Relaxed structures: Fe4GaAlB4

In Fe4GaAlB4, the spins of the Fe atoms were started parallel, alternating in sign from one plane of Fe to the next, or absent. Indices refer to the conventional cell of the ordered crystal (Cmmm). The atoms, the lattice and the sizes of the moments relaxed in each state.

Fe4GaAlB4 (Cmmm), spins alternating (001) planes, relaxed in PBE (VASP):
{"group": "Cmmm", "cell": {"a": 2.931, "b": 10.918, "c": 5.804}, "sites": [["Al", "2a", 0, 0, 0], ["B", "4i", 0, 0.2063, 0], ["B", "4j", 0, 0.208, 0.5], ["Fe", "8n", 0, 0.3513, 0.2468], ["Ga", "2d", 0, 0, 0.5]]}

Fe4GaAlB4 (Cmmm), no spin, relaxed in PBE (VASP):
{"group": "Cmmm", "cell": {"a": 2.949, "b": 11.401, "c": 5.389}, "sites": [["Al", "2a", 0, 0, 0], ["B", "4i", 0, 0.2065, 0], ["B", "4j", 0, 0.208, 0.5], ["Fe", "8n", 0, 0.3518, 0.2495], ["Ga", "2d", 0, 0, 0.5]]}
